Orthorhombic BaPt2Ag2Au from first principles

This crystal was modelled from BaPt2Au3 (P6/mmm) by replacing 66.7% of the Au by Cu in an ordered pattern, then replacing Cu by Ag.

Structure relaxed by r2SCAN in our DFT code. Relaxed separately: the hybrid HSE06 (our DFT code), PBEsol (our DFT code) and the machine-learned potential PET-OMAD-S.

Computing times, on virtual CPUs of a shared AMD EPYC server
Method | k-points | One run
r2SCAN (our DFT code) | 7×7×4 | 2.6 min on 1 CPU
r2SCAN (VASP) | 7×7×4 | not given
PBEsol (our DFT code) | 7×7×4 | 1.9 min on 1 CPU
r2SCAN+rVV10 (our DFT code) | 7×7×4 | 61 s on 2 CPUs
HSE06 (our DFT code) | 7×7×4 | 72 s on 12 CPUs
PET-OMAD-S | n/a | under 1 s on 1 CPU
One run is the wall time to compute the 12-atom cell from scratch, at fixed geometry with those k-points, plus any analysis of its bands, orbitals and charges, which differs between methods.

HSE06 tends to make a metal's bands too wide and its moments too large, so a GGA is often nearer to measurement. The density of states is a broadened average over interpolated bands, and can be 20% or more from the value at the Fermi level itself.

The crystal is orthorhombic (Cccm). Its primitive cell in POSCAR format:
BaPt2Ag2Au
1.0
5.7137 0 0
-2.8569 4.9496 0
0 0 8.9191
Ba Pt Ag Au
2 4 4 2
Direct
0 0 0
0 0 0.5
0.3299 0.6598 0
0.3299 0.6598 0.5
0.6701 0.3402 0
0.6701 0.3402 0.5
0.5 0 0.25
0.5 0 0.75
0.5 0.5 0.25
0 0.5 0.75
0.5 0.5 0.75
0 0.5 0.25

At 0 K, PBEsol finds a vibration that is very soft or unstable.

Property | Method and value
Formation energy (eV/atom) | r2SCAN gives −0.390, HSE06 gives −0.386, PBEsol gives −0.319, PET-OMAD-S gives −0.285
Volume per atom (Å³) | r2SCAN gives 21.02, HSE06 gives 21.17, PBEsol gives 20.31, PET-OMAD-S gives 20.33
Bulk modulus (GPa) | PBEsol gives 113, PET-OMAD-S gives 104
Density of states within 0.4 eV of E_F (states/eV per atom) | r2SCAN gives 0.32, HSE06 gives 0.24, PBEsol gives 0.38
Shear modulus (GPa) | PBEsol gives 44, PET-OMAD-S gives 41
Debye temperature from elasticity (K) | PBEsol gives 226, PET-OMAD-S gives 219

It has no band gap in r2SCAN. It has none in HSE06 either.